Crystal record: Cu2InAlS2TeSe (P1)

Cu2InAlS2TeSe was built from Cu2InAlS2Se2 (P1) by making a 1 + 1 superlattice of Se and Te (001) planes (on the ordered crystal's own axes).

How was it computed?
VASP relaxed the cell in r2SCAN, with PBE PAW potentials (Al, S, Cu, Se, In_d, Te), a 500 eV cutoff, Gaussian smearing of 0.02 eV. That geometry also served for the hybrid HSE06 (VASP).

Computing times, on virtual CPUs of a shared Intel Xeon server
Method | k-points | One run
r2SCAN (VASP) | 6×6×5 | not given
r2SCAN (GPAW) | 6×6×5 | 4 min on 8 CPUs
SCAN (VASP) | 6×6×5 | not given
CAM-B3LYP (VASP) | 3×3×3 | not given
HSE06 (VASP) | 3×3×3 | not given
One run is the wall time to compute the 8-atom cell from scratch, at fixed geometry with those k-points, plus any analysis of its bands, orbitals and charges, which differs between methods.

Spin-orbit coupling is left out of the properties listed below, though the crystal holds Te. The formation energy's elemental references include the S8 molecule.

Where are the atoms?
data_Cu2InAlS2TeSe
_symmetry_space_group_name_H-M 'P1'
_symmetry_Int_Tables_number 1
_cell_length_a 5.645
_cell_length_b 5.672
_cell_length_c 6.881
_cell_angle_alpha 65.93
_cell_angle_beta 66.3
_cell_angle_gamma 89.85
loop_
_atom_site_label
_atom_site_fract_x
_atom_site_fract_y
_atom_site_fract_z
Al1 0.4855 0.4412 0.0094
S1 0.6365 0.1193 0.236
S2 0.3831 0.3269 0.7672
Cu1 0.0085 0.0066 0.0093
Cu2 0.7159 0.241 0.4865
Te1 0.8523 0.8636 0.7616
Se1 0.1162 0.5862 0.236
In1 0.2753 0.714 0.4932

What does the calculation predict?
Property | Method and value
Band gap (eV) | r2SCAN gives 0.92, HSE06 gives 1.66
Formation energy (eV/atom) | r2SCAN gives −0.644
Volume per atom (Å³) | r2SCAN gives 22.59
Harmonic-mean electron mass (m_e) | r2SCAN gives 0.153

In r2SCAN the gap is direct; the valence edge is mainly Cu d. CAM-B3LYP typically makes a semiconductor's gap 2.5 eV too wide. The hybrid CAM-B3LYP in the program VASP disagrees on the band gap, giving 4.25 eV. vdW-DF3-opt1 typically makes a semiconductor's gap 1.2 eV too narrow. VdW-DF3-opt1 in the program Quantum ESPRESSO disagrees on the band gap, giving 0.48 eV.

What is known of its stability?
At 0 K, the machine-learned potential PET-MAD-S 1.6 finds no imaginary vibration in a supercell of 64 atoms.